Relaxed structures from a DFT study of interstitial P in HfSiO4 (I41/amd)

They can include metastable forms and reference structures, such as a clean host or a free molecule. Learned potentials proposed many of the starting structures, and made any amorphous part.

A periodic cell (Hf42O168PSi42, atomic moments summing to 0.6 μB), relaxed in r2SCAN:
253
Lattice="-13.1625 0 5.9708 -6.5812 -13.1625 0 3.2906 3.2906 14.927" pbc="T T T"
O -4.511 -8.239 0.325
Si -3.292 -4.94 0.745
O -6.579 -10.311 1.15
O -6.567 -12.745 1.155
O -9.856 -12.743 1.82
O -3.296 -6.159 1.818
O -3.278 -3.73 1.835
Si -6.584 -11.526 2.228
Si -6.56 -4.986 2.261
Hf -3.239 -1.653 2.25
O -7.802 -8.243 2.648
O -5.369 -8.24 2.649
O -5.311 -1.674 2.71
O -1.193 -1.649 2.651
O -7.799 -11.528 3.31
O -7.801 -4.939 3.311
O -11.93 -11.469 3.355
O -5.359 -4.983 3.355
Hf -9.869 -11.526 3.738
Si -6.587 -8.236 3.727
Hf -9.892 -4.985 3.745
Hf -3.286 -4.943 3.735
Si -6.545 -1.637 3.778
O -9.862 -9.463 4.147
O -9.87 -7.037 4.142
O -3.315 -7.011 4.119
O -9.857 -2.881 4.172
O -3.259 -2.871 4.154
O -3.271 -0.436 4.151
O -6.594 -9.451 4.806
O -13.178 -9.446 4.804
O -13.171 -7.02 4.812
O -6.595 -7.02 4.81
O -6.563 -2.868 4.837
O 0.004 -0.432 4.81
O -6.517 -0.426 4.853
Hf -13.151 -11.517 5.223
Hf -6.602 -11.52 5.213
Si -9.873 -8.249 5.224
Hf -13.17 -4.944 5.225
Hf -6.578 -4.943 5.235
Si -9.851 -1.652 5.244
Si -3.275 -1.653 5.231
O -17.656 -11.526 5.628
O -15.226 -11.529 5.627
O -8.662 -11.524 5.64
O -8.652 -4.952 5.639
O -11.088 -4.949 5.642
O -4.502 -4.935 5.646
O -2.07 -4.948 5.64
O -11.087 -11.523 5.651
O -15.244 -8.233 6.293
O -11.093 -8.24 6.292
O -8.661 -8.237 6.307
O -4.527 -8.234 6.291
O -11.071 -1.662 6.313
O -4.49 -1.659 6.312
O -8.634 -1.65 6.314
O -2.062 -1.648 6.311
Si -16.442 -11.525 6.709
Si -9.873 -11.523 6.727
Hf -13.169 -8.223 6.698
Hf -6.593 -8.234 6.713
Si -9.868 -4.945 6.717
Si -3.285 -4.939 6.722
Hf -13.136 -1.651 6.714
Hf -6.564 -1.652 6.735
O -13.16 -10.295 7.121
O -6.601 -10.302 7.125
O -6.577 -6.16 7.132
O -13.168 -6.149 7.122
O -13.157 -3.72 7.13
O -6.58 -3.73 7.138
O -6.577 0.426 7.138
O -0.012 0.423 7.128
O -16.45 -10.307 7.785
O -9.876 -10.303 7.802
O -9.868 -6.159 7.795
O -3.302 -6.154 7.802
O -9.865 -3.729 7.796
O -3.279 -3.723 7.804
O -9.865 0.42 7.787
O -3.291 0.423 7.803
Si -13.159 -11.511 8.196
Si -6.604 -11.519 8.199
Hf -16.46 -8.233 8.195
Hf -9.874 -8.23 8.21
Hf -3.302 -8.229 8.192
Si -13.161 -4.937 8.206
Si -6.579 -4.946 8.215
Hf -9.861 -1.657 8.215
Hf -3.288 -1.649 8.219
O -14.384 -8.203 8.598
O -11.946 -8.191 8.588
O -7.801 -8.22 8.622
O -5.367 -8.242 8.615
O -11.933 -1.657 8.623
O -7.793 -1.657 8.63
O -5.363 -1.662 8.621
O -1.22 -1.648 8.629
O -18.535 -11.522 9.278
O -14.385 -11.511 9.267
O -11.949 -11.514 9.283
O -14.375 -4.939 9.288
O -11.945 -4.935 9.285
O -7.797 -4.947 9.292
O -5.362 -4.937 9.292
O -1.233 1.644 9.278
O 1.188 1.645 9.286
Hf -16.477 -11.531 9.686
Si -13.159 -8.198 9.661
Si -6.582 -8.23 9.697
Hf -9.87 -4.946 9.7
Hf -3.29 -4.939 9.706
Si -6.576 -1.657 9.705
Si -0.003 -1.651 9.706
Si -13.143 -1.647 9.704
Hf -3.296 1.643 9.711
O -16.456 -9.448 10.11
O -9.862 -9.443 10.121
O -9.902 -7.012 10.109
O -3.287 -7.018 10.107
O -9.867 -2.876 10.116
O -3.299 -2.861 10.13
O -9.898 -0.451 10.094
O -3.322 -0.432 10.116
O -13.135 -9.421 10.711
O -6.594 -9.446 10.779
O -13.167 -6.997 10.764
O -6.556 -7.011 10.77
O -13.156 -2.863 10.781
O -6.576 -2.864 10.792
O -6.575 -0.433 10.769
O 0 -0.433 10.78
Hf -13.209 -11.509 11.125
Si -16.48 -8.218 11.174
Si -9.877 -8.222 11.197
Si -3.282 -8.234 11.186
Hf -13.16 -4.923 11.191
Hf -6.578 -4.939 11.196
Si -9.876 -1.655 11.189
Si -3.306 -1.639 11.205
Hf -0.019 1.638 11.191
O -15.322 -11.61 11.532
O -17.723 -11.516 11.596
O -11.09 -4.937 11.606
O -8.655 -4.942 11.606
O -4.502 -4.933 11.605
O -2.072 -4.94 11.606
O -2.084 1.57 11.562
O 2.064 1.643 11.611
O -4.534 1.692 11.659
O -15.266 -8.154 12.247
O -8.636 -8.141 12.247
O -11.094 -8.25 12.28
O -4.498 -8.237 12.265
O -11.092 -1.656 12.27
O -8.661 -1.647 12.268
O -4.516 -1.62 12.296
O -2.086 -1.635 12.281
Hf -13.198 -8.204 12.619
Hf -6.562 -8.215 12.674
Si -9.871 -4.937 12.683
Si -3.288 -4.932 12.687
Hf -0.009 -1.652 12.689
Hf -13.162 -1.646 12.693
Hf -6.591 -1.638 12.695
Si -9.921 1.624 12.66
Si -3.26 1.666 12.689
O -13.635 -10.256 12.856
O -6.697 0.465 13.038
O -6.571 -10.301 13.1
O -13.158 -6.157 13.099
O -6.559 -6.142 13.083
O -13.167 -3.723 13.097
O -6.586 -3.713 13.106
O 0.011 0.427 13.1
O -9.574 -10.214 13.637
O -16.467 -10.31 13.732
O -9.878 -6.151 13.765
O -3.288 -6.152 13.762
O -9.872 -3.721 13.763
O -3.291 -3.714 13.765
O -9.918 0.419 13.755
O -3.257 0.466 13.8
Si -6.919 1.75 13.989
Hf -9.786 -8.216 14.175
Hf -3.274 -8.232 14.169
Si -13.164 -4.938 14.178
Si -6.58 -4.938 14.176
Hf -9.881 -1.652 14.179
Hf -3.293 -1.638 14.196
Si 0.047 1.643 14.176
O -11.949 -8.309 14.598
O -14.386 -8.223 14.57
O -7.741 -8.173 14.563
O -5.333 -8.241 14.592
O -11.952 -1.655 14.592
O -1.21 -1.658 14.584
O -7.807 -1.642 14.588
O -5.374 -1.646 14.624
P -5.223 2.489 14.952
O -7.8 -4.957 15.252
O -5.364 -4.953 15.255
O -14.379 -4.942 15.257
O -11.947 -4.935 15.254
O -7.891 1.571 15.258
O -1.134 1.613 15.294
O 1.265 1.644 15.25
O -5.329 0.939 15.566
Si -13.199 -8.238 15.678
Si -6.548 -8.233 15.67
Hf -3.295 -4.951 15.666
Hf -9.873 -4.94 15.669
Si -6.607 -1.664 15.69
Hf -9.924 1.631 15.684
Hf -3.135 1.572 15.768
O -16.451 -9.452 16.075
O -9.623 -9.415 16.091
O -9.875 -7.004 16.085
O -9.872 -2.869 16.084
O -3.298 -2.897 16.096
O -3.157 -0.491 16.115
O -9.895 -0.443 16.093
O -13.151 -7.012 16.735
O -6.582 -2.909 16.739
O -13.259 -9.442 16.789
O -6.566 -7.025 16.754
O -13.17 -2.868 16.754
O -6.745 -0.532 16.859
Si -9.821 -8.225 17.164
Hf -6.58 -4.959 17.161
Hf -13.162 -4.94 17.161
Si -9.886 -1.66 17.173
Hf -6.594 1.538 17.236
O -11.09 -4.932 17.572
O -8.656 -4.946 17.578
O -8.666 1.616 17.583
O -4.473 1.71 17.654
O -11.07 -8.272 18.215
O -15.235 -8.218 18.246
O -11.106 -1.656 18.246
O -8.688 -1.693 18.275
Hf -13.152 -8.246 18.652
Si -9.876 -4.941 18.652
Si -9.877 1.635 18.661
O -13.158 -6.164 19.059
O -13.169 -3.729 19.066
O -6.58 2.843 19.087
O -9.869 0.419 19.738
O -9.855 2.855 19.733
Si -13.167 -4.949 20.141
O -11.948 -1.646 20.564

A periodic cell (Hf42O168PSi42, charge +2, atomic moments summing to 0.6 μB), relaxed in r2SCAN:
253
Lattice="-13.1625 0 5.9708 -6.5812 -13.1625 0 3.2906 3.2906 14.927" pbc="T T T"
O -4.526 -8.245 0.306
Si -3.296 -4.931 0.743
O -6.576 -12.734 1.165
O -6.582 -10.309 1.156
O -9.863 -12.742 1.823
O -3.305 -6.147 1.816
O -3.306 -3.709 1.82
Si -6.585 -11.519 2.244
Si -6.581 -4.997 2.266
Hf -3.237 -1.646 2.261
O -7.811 -8.242 2.65
O -5.386 -8.228 2.639
O -5.329 -1.686 2.704
O -1.196 -1.632 2.661
O -11.953 -11.52 3.303
O -7.802 -11.519 3.32
O -7.788 -4.983 3.349
O -5.359 -4.966 3.331
Hf -9.868 -11.518 3.733
Si -6.595 -8.236 3.729
Hf -9.863 -4.966 3.746
Hf -3.292 -4.938 3.728
Si -6.549 -1.673 3.797
O -9.879 -9.453 4.135
O -9.88 -7.025 4.137
O -3.311 -7.003 4.126
O -9.864 -2.876 4.174
O -3.265 -2.863 4.153
O -3.281 -0.432 4.15
O -13.182 -9.457 4.777
O -6.591 -9.45 4.813
O -13.167 -7.016 4.787
O -6.591 -7.026 4.817
O -6.548 -0.438 4.836
O 0.009 -0.414 4.823
O -6.551 -2.887 4.859
Hf -13.158 -11.525 5.206
Hf -6.58 -11.511 5.232
Si -9.882 -8.239 5.217
Hf -6.577 -4.959 5.247
Hf -13.165 -4.931 5.226
Si -3.279 -1.647 5.234
Si -9.856 -1.657 5.255
O -17.659 -11.53 5.628
O -15.234 -11.526 5.614
O -11.092 -11.511 5.629
O -8.659 -11.509 5.64
O -11.089 -4.938 5.637
O -8.656 -4.945 5.647
O -4.499 -4.939 5.639
O -2.061 -4.945 5.638
O -15.258 -8.241 6.249
O -11.101 -8.235 6.285
O -8.672 -8.233 6.305
O -4.536 -8.225 6.296
O -8.637 -1.654 6.325
O -4.494 -1.65 6.318
O -11.08 -1.648 6.317
O -2.064 -1.642 6.312
Si -16.443 -11.526 6.709
Si -9.879 -11.51 6.713
Hf -13.184 -8.21 6.658
Hf -6.607 -8.232 6.716
Si -9.876 -4.934 6.721
Si -3.283 -4.936 6.714
Hf -6.565 -1.654 6.75
Hf -13.147 -1.641 6.726
O -13.178 -10.283 7.1
O -6.597 -10.299 7.145
O -6.589 -6.163 7.14
O -13.165 -6.134 7.106
O -13.157 -3.706 7.128
O -6.576 0.435 7.114
O -0.014 0.433 7.145
O -6.576 -3.726 7.154
O -16.45 -10.302 7.775
O -9.885 -10.298 7.804
O -9.88 -6.151 7.8
O -3.287 -6.161 7.786
O -9.868 -3.72 7.805
O -3.284 -3.727 7.802
O -9.865 0.426 7.793
O -3.301 0.437 7.796
Si -13.179 -11.5 8.168
Si -6.614 -11.515 8.22
Hf -16.488 -8.223 8.165
Hf -9.891 -8.219 8.2
Hf -3.337 -8.222 8.196
Si -13.163 -4.925 8.197
Si -6.583 -4.946 8.22
Hf -3.28 -1.651 8.212
Hf -9.857 -1.643 8.225
O -14.421 -8.142 8.516
O -11.965 -8.177 8.568
O -7.822 -8.246 8.633
O -5.382 -8.226 8.631
O -1.213 -1.651 8.621
O -11.929 -1.632 8.632
O -7.786 -1.632 8.642
O -5.357 -1.625 8.646
O -18.531 -11.515 9.292
O -14.385 -11.525 9.256
O -11.965 -11.489 9.26
O -5.366 -4.953 9.298
O -14.381 -4.91 9.276
O -11.95 -4.922 9.284
O -7.796 -4.94 9.303
O 1.171 1.633 9.318
O -1.242 1.652 9.312
Si -13.217 -8.16 9.581
Hf -16.469 -11.509 9.69
Si -6.603 -8.234 9.705
Hf -9.869 -4.929 9.699
Hf -3.296 -4.941 9.698
Si -13.141 -1.62 9.709
Si -6.575 -1.63 9.726
Si -0.004 -1.646 9.706
Hf -3.3 1.631 9.679
O -16.494 -9.434 10.073
O -9.855 -7.011 10.105
O -3.272 -7.032 10.097
O -9.862 -2.855 10.126
O -3.299 -2.875 10.123
O -9.86 -0.418 10.126
O -3.244 -0.445 10.096
O -9.964 -9.454 10.165
O -13.303 -9.384 10.613
O -13.205 -6.96 10.699
O -6.587 -9.449 10.789
O -6.598 -7.021 10.79
O -13.152 -2.839 10.783
O -6.577 -2.849 10.802
O -6.59 -0.412 10.815
O -0.014 -0.434 10.794
Hf -13.15 -11.481 11.082
Si -16.512 -8.228 11.157
Si -9.897 -8.204 11.206
Si -3.277 -8.234 11.194
Hf -13.162 -4.87 11.169
Hf -6.582 -4.935 11.193
Si -3.292 -1.651 11.191
Si -9.867 -1.635 11.203
Hf -0.022 1.639 11.219
O -4.499 1.4 11.54
O -17.665 -11.51 11.606
O -15.235 -11.445 11.576
O -4.512 -4.953 11.603
O -2.08 -4.96 11.591
O -11.094 -4.925 11.605
O -8.655 -4.933 11.614
O 2.06 1.65 11.631
O -2.079 1.705 11.668
O -15.282 -8.243 12.227
O -8.669 -8.27 12.296
O -4.498 -8.235 12.263
O -11.081 -8.03 12.314
O -11.085 -1.64 12.282
O -8.655 -1.634 12.293
O -4.512 -1.616 12.275
O -2.084 -1.646 12.281
Hf -13.244 -8.116 12.458
Si -16.447 -11.491 12.688
O -12.601 -10.089 12.656
Hf -6.544 -8.226 12.669
Si -3.294 -4.952 12.677
Si -9.876 -4.906 12.679
Hf -6.591 -1.657 12.706
Hf -0.004 -1.658 12.693
Hf -13.159 -1.632 12.7
Si -3.333 1.525 12.65
O -6.564 -10.297 13.11
O -13.131 -6.16 13.097
O -6.589 -6.154 13.095
O -13.168 -3.718 13.089
O -6.587 -3.714 13.106
O -0.004 0.43 13.109
O -6.728 0.524 13.158
O -10.29 -10.329 13.674
O -16.545 -10.289 13.791
O -3.297 -6.162 13.761
O -9.858 -6.121 13.779
O -9.878 -3.706 13.771
O -3.299 -3.73 13.751
O -9.888 0.439 13.765
O -3.247 0.427 13.824
P -7.404 1.652 14.055
Si -11.987 -10.317 14.16
Hf -3.279 -8.227 14.188
Hf -9.761 -8.119 14.166
Si -13.161 -4.93 14.168
Si -6.588 -4.94 14.178
Hf -3.287 -1.684 14.181
Hf -9.883 -1.638 14.189
Si 0.024 1.647 14.186
O -14.362 -8.254 14.493
O -7.773 -8.23 14.579
O -5.355 -8.229 14.585
O -1.224 -1.65 14.592
O -11.951 -1.645 14.594
O -7.798 -1.627 14.619
O -5.369 -1.625 14.582
O -11.961 -8.688 14.682
O -14.377 -4.952 15.246
O -11.943 -4.941 15.242
O -1.211 1.684 15.247
O -7.808 -4.949 15.252
O -5.372 -4.945 15.255
O 1.224 1.638 15.277
O -5.201 1.794 15.392
O -7.863 1.202 15.467
Si -13.284 -8.312 15.691
Si -6.554 -8.235 15.676
Hf -3.306 -4.956 15.666
Hf -9.872 -4.908 15.681
Si -6.568 -1.649 15.687
Hf -9.98 1.62 15.743
Hf -3.177 1.543 15.828
O -9.769 -9.472 16.036
O -9.915 -7.044 16.045
O -16.418 -9.46 16.092
O -9.872 -2.864 16.091
O -3.305 -2.89 16.08
O -3.281 -0.478 16.126
O -9.952 -0.442 16.099
O -13.128 -7.058 16.677
O -6.586 -7.017 16.744
O -13.164 -2.87 16.746
O -6.582 -2.882 16.745
O -13.331 -9.525 16.755
O -6.477 -0.467 16.805
Si -9.864 -8.269 17.137
Hf -13.172 -4.94 17.139
Hf -6.583 -4.945 17.16
Si -9.885 -1.654 17.178
Hf -6.572 1.576 17.249
O -8.668 -4.951 17.559
O -11.099 -4.946 17.556
O -8.666 1.642 17.63
O -4.47 1.601 17.651
O -11.104 -8.302 18.19
O -15.229 -8.215 18.249
O -8.654 -1.633 18.238
O -11.095 -1.662 18.26
Si -9.884 -4.945 18.637
Hf -13.166 -8.254 18.669
Si -9.882 1.648 18.692
O -13.177 -6.174 19.024
O -13.189 -3.736 19.042
O -6.559 2.839 19.089
O -9.891 0.428 19.756
O -9.885 2.868 19.758
Si -13.187 -4.957 20.113
O -11.954 -1.645 20.561

A periodic cell (Hf42O168PSi42, charge +4, atomic moments summing to 0.7 μB), relaxed in r2SCAN:
253
Lattice="-13.1625 0 5.9708 -6.5812 -13.1625 0 3.2906 3.2906 14.927" pbc="T T T"
O -4.522 -8.143 0.325
Si -3.295 -4.85 0.714
O -6.638 -12.636 1.159
O -6.393 -10.221 1.7
O -9.847 -12.704 1.817
O -3.286 -6.076 1.799
O -3.298 -3.676 1.829
P -7.326 -11.502 1.908
Si -6.577 -4.894 2.24
Hf -3.303 -1.625 2.238
O -5.33 -8.258 2.648
O -7.809 -8.071 2.594
O -1.207 -1.625 2.642
O -5.365 -1.613 2.662
Si -5.116 -9.985 3.009
O -11.983 -11.515 3.332
O -5.362 -4.954 3.32
O -7.787 -4.939 3.323
O -7.761 -11.678 3.352
Si -6.669 -8.097 3.701
Hf -9.879 -4.922 3.731
Si -6.586 -1.619 3.737
Hf -9.979 -11.518 3.763
Hf -3.288 -4.885 3.751
O -9.829 -9.442 4.124
O -3.295 -7.051 4.092
O -9.866 -7.011 4.143
O -3.294 -2.845 4.143
O -3.298 -0.414 4.143
O -9.877 -2.851 4.151
O -6.341 -9.593 4.321
O -13.171 -9.452 4.819
O -13.164 -7.032 4.813
O -6.577 -2.846 4.81
O 0.035 -0.466 4.823
O -6.606 -0.41 4.829
O -6.597 -7.043 4.872
Si -9.841 -8.232 5.215
Hf -13.162 -4.964 5.211
Hf -6.591 -4.881 5.235
Si -9.877 -1.633 5.225
Si -3.293 -1.631 5.229
Hf -6.531 -11.643 5.267
Hf -13.213 -11.515 5.264
O -17.775 -11.555 5.634
O -11.096 -11.507 5.637
O -8.642 -11.506 5.603
O -11.092 -4.957 5.636
O -8.653 -4.943 5.633
O -4.515 -4.943 5.625
O -2.091 -4.939 5.616
O -15.326 -11.4 5.735
O -8.592 -8.277 6.26
O -15.247 -8.224 6.29
O -11.054 -8.242 6.297
O -4.573 -8.233 6.285
O -11.099 -1.622 6.308
O -8.668 -1.645 6.317
O -4.512 -1.633 6.303
O -2.069 -1.644 6.295
Si -16.593 -11.519 6.747
Si -9.853 -11.517 6.703
Hf -13.111 -8.236 6.683
Si -9.873 -4.963 6.709
Si -3.297 -4.942 6.71
Hf -13.168 -1.729 6.725
Hf -6.58 -1.63 6.725
Hf -6.59 -8.148 6.841
O -6.556 -10.287 7.037
O -13.149 -10.291 7.135
O -13.187 -6.181 7.127
O -13.163 -3.743 7.134
O -6.585 -3.701 7.125
O -6.606 0.446 7.138
O 0.003 0.43 7.127
O -6.583 -6.12 7.153
O -9.859 -10.302 7.782
O -16.906 -10.222 7.816
O -9.854 -6.186 7.781
O -3.294 -6.178 7.761
O -9.885 -3.744 7.784
O -3.3 -3.73 7.792
O -3.272 0.429 7.78
O -9.859 0.46 7.846
Hf -16.319 -8.024 8.099
Si -13.144 -11.504 8.218
Si -6.563 -11.482 8.18
Hf -9.878 -8.249 8.219
Hf -3.285 -8.246 8.181
Si -13.17 -4.968 8.211
Si -6.587 -4.896 8.227
Hf -9.865 -1.707 8.189
Hf -3.294 -1.648 8.202
O -14.388 -8.283 8.63
O -11.952 -8.232 8.603
O -7.794 -8.22 8.634
O -5.373 -8.219 8.639
O -7.805 -1.652 8.627
O -1.218 -1.654 8.613
O -11.944 -1.649 8.607
O -5.372 -1.63 8.62
O -14.38 -11.46 9.28
O -11.933 -11.528 9.293
O -14.395 -4.956 9.277
O -11.953 -4.975 9.282
O -7.806 -4.922 9.295
O -5.369 -4.92 9.297
O -1.198 1.687 9.257
O 1.23 1.675 9.262
O -18.347 -11.557 9.426
Si -13.148 -8.249 9.702
Si -6.585 -8.221 9.729
Hf -9.879 -4.985 9.7
Hf -3.302 -4.934 9.694
Si -13.153 -1.672 9.696
Si -6.583 -1.642 9.707
Si -0.005 -1.646 9.697
Hf -3.265 1.632 9.688
Hf -16.309 -11.787 9.867
O -16.806 -9.508 10.046
O -9.884 -9.458 10.104
O -9.887 -7.042 10.108
O -3.294 -7.015 10.066
O -9.89 -2.941 10.11
O -3.3 -2.871 10.117
O -9.84 -0.562 10.147
O -3.28 -0.435 10.101
O -13.144 -9.466 10.772
O -6.59 -9.441 10.788
O -13.185 -7.031 10.769
O -6.597 -7.003 10.791
O -13.166 -2.888 10.768
O -6.574 -2.856 10.788
O -6.607 -0.417 10.779
O 0 -0.423 10.77
Si -3.306 -8.235 11.117
Si -16.546 -8.251 11.158
Si -9.896 -8.251 11.196
Hf -13.164 -4.956 11.191
Hf -6.598 -4.924 11.203
Si -9.871 -1.782 11.234
Si -3.293 -1.646 11.186
Hf -6.505 1.637 11.223
Hf 0.011 1.644 11.186
O -15.197 -11.563 11.648
O -11.102 -4.975 11.61
O -8.668 -4.963 11.611
O -4.52 -4.993 11.625
O -2.09 -4.97 11.625
O -4.475 1.643 11.608
O 2.08 1.625 11.603
O -2.052 1.653 11.594
O -17.623 -11.629 11.69
O -15.29 -8.343 12.177
O -4.515 -8.237 12.212
O -11.112 -8.243 12.273
O -8.678 -8.239 12.272
O -11.093 -1.703 12.29
O -8.653 -1.716 12.294
O -4.507 -1.629 12.271
O -2.08 -1.643 12.271
Hf -13.176 -8.244 12.669
Hf -6.635 -8.221 12.669
Si -9.885 -4.966 12.688
Si -3.307 -4.975 12.696
Hf -13.165 -1.69 12.708
Hf -6.58 -1.65 12.695
Hf -0.001 -1.629 12.667
Si -3.257 1.66 12.684
Si -9.826 1.6 12.753
O -13.149 -10.313 13.098
O -6.563 -10.282 13.101
O -13.2 -6.174 13.089
O -6.609 -6.159 13.101
O -13.18 -3.745 13.093
O -6.581 -3.724 13.103
O -6.552 0.423 13.109
O 0.003 0.443 13.096
O -16.433 -10.318 13.773
O -9.856 -10.293 13.77
O -9.884 -6.175 13.776
O -3.293 -6.168 13.847
O -9.886 -3.751 13.772
O -3.323 -3.724 13.754
O -9.816 0.389 13.817
O -3.269 0.446 13.765
Hf -3.306 -8.311 13.958
Hf -3.292 -1.59 14.147
Hf -9.898 -8.231 14.189
Si -13.186 -4.96 14.175
Si -6.61 -4.942 14.173
Hf -9.866 -1.684 14.207
Si -6.566 1.64 14.189
Si 0.006 1.661 14.175
O -14.393 -8.235 14.558
O -11.967 -8.229 14.585
O -7.803 -8.218 14.59
O -5.351 -8.18 14.558
O -11.95 -1.655 14.591
O -7.787 -1.647 14.597
O -5.349 -1.648 14.602
O -1.224 -1.61 14.579
O -5.376 -4.96 15.246
O -11.968 -4.953 15.254
O -14.399 -4.944 15.258
O -7.81 -4.936 15.27
O -7.784 1.643 15.267
O -5.352 1.65 15.268
O -1.204 1.671 15.266
O 1.227 1.657 15.258
Hf -3.346 -4.79 15.586
Si -13.184 -8.229 15.661
Si -6.586 -8.198 15.652
Hf -9.903 -4.951 15.663
Si -6.574 -1.634 15.674
Hf -9.856 1.613 15.686
Hf -3.287 1.668 15.678
O -16.457 -9.46 16.045
O -9.9 -9.435 16.101
O -9.903 -7.012 16.103
O -9.875 -2.885 16.09
O -3.256 -2.83 16.08
O -9.874 -0.452 16.104
O -3.284 -0.402 16.085
O -13.188 -7.015 16.749
O -13.177 -2.86 16.747
O -13.18 -9.437 16.752
O -6.58 -6.994 16.759
O -6.584 -2.854 16.752
O -6.571 -0.426 16.763
Hf -13.181 -4.931 17.146
Si -9.915 -8.224 17.181
Hf -6.646 -4.899 17.158
Si -9.873 -1.671 17.171
Hf -6.572 1.649 17.165
O -11.113 -4.953 17.582
O -8.675 -4.95 17.585
O -8.649 1.635 17.585
O -4.509 1.659 17.588
O -15.262 -8.237 18.191
O -11.117 -8.221 18.288
O -11.088 -1.669 18.251
O -8.657 -1.669 18.251
Hf -13.17 -8.216 18.642
Si -9.897 -4.952 18.654
Si -9.869 1.599 18.651
O -13.211 -6.152 19.078
O -13.163 -3.706 19.055
O -6.58 2.89 19.091
O -9.882 2.823 19.734
O -9.865 0.403 19.75
Si -13.187 -4.917 20.123
O -11.944 -1.612 20.556
